Relaxed structures: AgCuIn2

Superlattices of AgCuIn2 and AgNiIn2 were built with (0001) interfaces. Each has n planes of Cu and then n of Ni, and n was varied. Each stands free: its atoms and lattice relaxed, so the two kinds of layer share one in-plane lattice. The two pure crystals are given unstrained, in the same structure.

AgCuIn2 (P-6m2), unstable to distortion according to a learned potential, relaxed in SOGGA (VASP):
{"group": "P-6m2", "cell": {"a": 3.122, "c": 8.688}, "sites": [["Ag", "1e", "2/3", "1/3", 0], ["Cu", "1b", 0, 0, 0.5], ["In", "2h", "1/3", "2/3", 0.2659]]}

AgCuIn2 (P-6m2), unstable to distortion according to a learned potential, relaxed in HSE06 (our DFT code):
{"group": "P-6m2", "cell": {"a": 3.188, "c": 8.895}, "sites": [["Ag", "1e", "2/3", "1/3", 0], ["Cu", "1b", 0, 0, 0.5], ["In", "2h", "1/3", "2/3", 0.2663]]}

AgCuIn2 (P-6m2), unstable to distortion according to a learned potential, relaxed in HSE12 (our DFT code):
{"group": "P-6m2", "cell": {"a": 3.182, "c": 8.9}, "sites": [["Ag", "1e", "2/3", "1/3", 0], ["Cu", "1b", 0, 0, 0.5], ["In", "2h", "1/3", "2/3", 0.2662]]}

AgCuIn2 (P-6m2), unstable to distortion according to a learned potential, relaxed in WC (SIESTA):
{"group": "P-6m2", "cell": {"a": 3.149, "c": 8.751}, "sites": [["Ag", "1e", "2/3", "1/3", 0], ["Cu", "1b", 0, 0, 0.5], ["In", "2h", "1/3", "2/3", 0.2669]]}

Ag2CuNiIn4 (P-6m2), 1 + 1 superlattice, unstable to distortion according to a learned potential, relaxed in PBEsol (our DFT code):
{"group": "P-6m2", "cell": {"a": 3.131, "c": 17.188}, "sites": [["Ag", "2i", "2/3", "1/3", 0.2462], ["Cu", "1b", 0, 0, 0.5], ["In", "2h", "1/3", "2/3", 0.1111], ["In", "2h", "1/3", "2/3", 0.3818], ["Ni", "1a", 0, 0, 0]]}

Ag2CuNiIn4 (P-6m2), 1 + 1 superlattice, unstable to distortion according to a learned potential, relaxed in SOGGA (VASP):
{"group": "P-6m2", "cell": {"a": 3.102, "c": 17.224}, "sites": [["Ag", "2i", "2/3", "1/3", 0.2463], ["Cu", "1b", 0, 0, 0.5], ["In", "2h", "1/3", "2/3", 0.1115], ["In", "2h", "1/3", "2/3", 0.3815], ["Ni", "1a", 0, 0, 0]]}

Ag2CuNiIn4 (P-6m2), 1 + 1 superlattice, unstable to distortion according to a learned potential, relaxed in HSE06 (our DFT code):
{"group": "P-6m2", "cell": {"a": 3.174, "c": 17.472}, "sites": [["Ag", "2i", "2/3", "1/3", 0.2449], ["Cu", "1b", 0, 0, 0.5], ["In", "2h", "1/3", "2/3", 0.1087], ["In", "2h", "1/3", "2/3", 0.3809], ["Ni", "1a", 0, 0, 0]]}

Ag2CuNiIn4 (P-6m2), 1 + 1 superlattice, unstable to distortion according to a learned potential, relaxed in HSE12 (our DFT code):
{"group": "P-6m2", "cell": {"a": 3.166, "c": 17.481}, "sites": [["Ag", "2i", "2/3", "1/3", 0.2447], ["Cu", "1b", 0, 0, 0.5], ["In", "2h", "1/3", "2/3", 0.1084], ["In", "2h", "1/3", "2/3", 0.3807], ["Ni", "1a", 0, 0, 0]]}

Ag2CuNiIn4 (P-6m2), 1 + 1 superlattice, unstable to distortion according to a learned potential, relaxed in WC (SIESTA):
{"group": "P-6m2", "cell": {"a": 3.126, "c": 17.325}, "sites": [["Ag", "2i", "2/3", "1/3", 0.2458], ["Cu", "1b", 0, 0, 0.5], ["In", "2h", "1/3", "2/3", 0.1106], ["In", "2h", "1/3", "2/3", 0.3817], ["Ni", "1a", 0, 0, 0]]}

Ag2CuNiIn4 (P-6m2), 2 + 2 superlattice, unstable to distortion according to a learned potential, relaxed in r2SCAN (our DFT code):
{"group": "P-6m2", "cell": {"a": 3.162, "c": 34.669}, "sites": [["Ag", "1e", "2/3", "1/3", 0], ["Ag", "1f", "2/3", "1/3", 0.5], ["Ag", "2i", "2/3", "1/3", 0.2454], ["Cu", "2g", 0, 0, 0.3728], ["In", "2h", "1/3", "2/3", 0.0679], ["In", "2h", "1/3", "2/3", 0.1775], ["In", "2h", "1/3", "2/3", 0.3134], ["In", "2h", "1/3", "2/3", 0.4322], ["Ni", "2g", 0, 0, 0.1226]]}

Ag2CuNiIn4 (P-6m2), 2 + 2 superlattice, unstable to distortion according to a learned potential, relaxed in PBEsol (our DFT code):
{"group": "P-6m2", "cell": {"a": 3.129, "c": 34.438}, "sites": [["Ag", "1e", "2/3", "1/3", 0], ["Ag", "1f", "2/3", "1/3", 0.5], ["Ag", "2i", "2/3", "1/3", 0.2456], ["Cu", "2g", 0, 0, 0.373], ["In", "2h", "1/3", "2/3", 0.0675], ["In", "2h", "1/3", "2/3", 0.1781], ["In", "2h", "1/3", "2/3", 0.3133], ["In", "2h", "1/3", "2/3", 0.4326], ["Ni", "2g", 0, 0, 0.1228]]}

Ag2CuNiIn4 (P-6m2), 2 + 2 superlattice, unstable to distortion according to a learned potential, relaxed in SOGGA (VASP):
{"group": "P-6m2", "cell": {"a": 3.091, "c": 34.645}, "sites": [["Ag", "1e", "2/3", "1/3", 0], ["Ag", "1f", "2/3", "1/3", 0.5], ["Ag", "2i", "2/3", "1/3", 0.2458], ["Cu", "2g", 0, 0, 0.3731], ["In", "2h", "1/3", "2/3", 0.0673], ["In", "2h", "1/3", "2/3", 0.1785], ["In", "2h", "1/3", "2/3", 0.3133], ["In", "2h", "1/3", "2/3", 0.4328], ["Ni", "2g", 0, 0, 0.1229]]}

Ag2CuNiIn4 (P-6m2), 2 + 2 superlattice, unstable to distortion according to a learned potential, relaxed in HSE06 (our DFT code):
{"group": "P-6m2", "cell": {"a": 3.163, "c": 35.144}, "sites": [["Ag", "1e", "2/3", "1/3", 0], ["Ag", "1f", "2/3", "1/3", 0.5], ["Ag", "2i", "2/3", "1/3", 0.2446], ["Cu", "2g", 0, 0, 0.3724], ["In", "2h", "1/3", "2/3", 0.0681], ["In", "2h", "1/3", "2/3", 0.1765], ["In", "2h", "1/3", "2/3", 0.3126], ["In", "2h", "1/3", "2/3", 0.4322], ["Ni", "2g", 0, 0, 0.1223]]}

Ag2CuNiIn4 (P-6m2), 2 + 2 superlattice, unstable to distortion according to a learned potential, relaxed in HSE12 (our DFT code):
{"group": "P-6m2", "cell": {"a": 3.155, "c": 35.144}, "sites": [["Ag", "1e", "2/3", "1/3", 0], ["Ag", "1f", "2/3", "1/3", 0.5], ["Ag", "2i", "2/3", "1/3", 0.2443], ["Cu", "2g", 0, 0, 0.3723], ["In", "2h", "1/3", "2/3", 0.0681], ["In", "2h", "1/3", "2/3", 0.1761], ["In", "2h", "1/3", "2/3", 0.3123], ["In", "2h", "1/3", "2/3", 0.4322], ["Ni", "2g", 0, 0, 0.1221]]}

Ag2CuNiIn4 (P-6m2), 2 + 2 superlattice, unstable to distortion according to a learned potential, relaxed in WC (SIESTA):
{"group": "P-6m2", "cell": {"a": 3.12, "c": 34.765}, "sites": [["Ag", "1e", "2/3", "1/3", 0], ["Ag", "1f", "2/3", "1/3", 0.5], ["Ag", "2i", "2/3", "1/3", 0.2453], ["Cu", "2g", 0, 0, 0.3728], ["In", "2h", "1/3", "2/3", 0.0676], ["In", "2h", "1/3", "2/3", 0.1777], ["In", "2h", "1/3", "2/3", 0.3131], ["In", "2h", "1/3", "2/3", 0.4325], ["Ni", "2g", 0, 0, 0.1226]]}

AgNiIn2 (P-6m2), unstable to distortion according to a learned potential, relaxed in PBEsol (our DFT code):
{"group": "P-6m2", "cell": {"a": 3.106, "c": 8.537}, "sites": [["Ag", "1e", "2/3", "1/3", 0], ["In", "2h", "1/3", "2/3", 0.275], ["Ni", "1b", 0, 0, 0.5]]}

AgNiIn2 (P-6m2), unstable to distortion according to a learned potential, relaxed in SOGGA (VASP):
{"group": "P-6m2", "cell": {"a": 3.081, "c": 8.545}, "sites": [["Ag", "1e", "2/3", "1/3", 0], ["In", "2h", "1/3", "2/3", 0.2742], ["Ni", "1b", 0, 0, 0.5]]}

AgNiIn2 (P-6m2), unstable to distortion according to a learned potential, relaxed in HSE06 (our DFT code):
{"group": "P-6m2", "cell": {"a": 3.144, "c": 8.637}, "sites": [["Ag", "1e", "2/3", "1/3", 0], ["In", "2h", "1/3", "2/3", 0.2788], ["Ni", "1b", 0, 0, 0.5]]}

AgNiIn2 (P-6m2), unstable to distortion according to a learned potential, relaxed in HSE12 (our DFT code):
{"group": "P-6m2", "cell": {"a": 3.138, "c": 8.626}, "sites": [["Ag", "1e", "2/3", "1/3", 0], ["In", "2h", "1/3", "2/3", 0.2793], ["Ni", "1b", 0, 0, 0.5]]}

AgNiIn2 (P-6m2), unstable to distortion according to a learned potential, relaxed in WC (SIESTA):
{"group": "P-6m2", "cell": {"a": 3.101, "c": 8.587}, "sites": [["Ag", "1e", "2/3", "1/3", 0], ["In", "2h", "1/3", "2/3", 0.2756], ["Ni", "1b", 0, 0, 0.5]]}
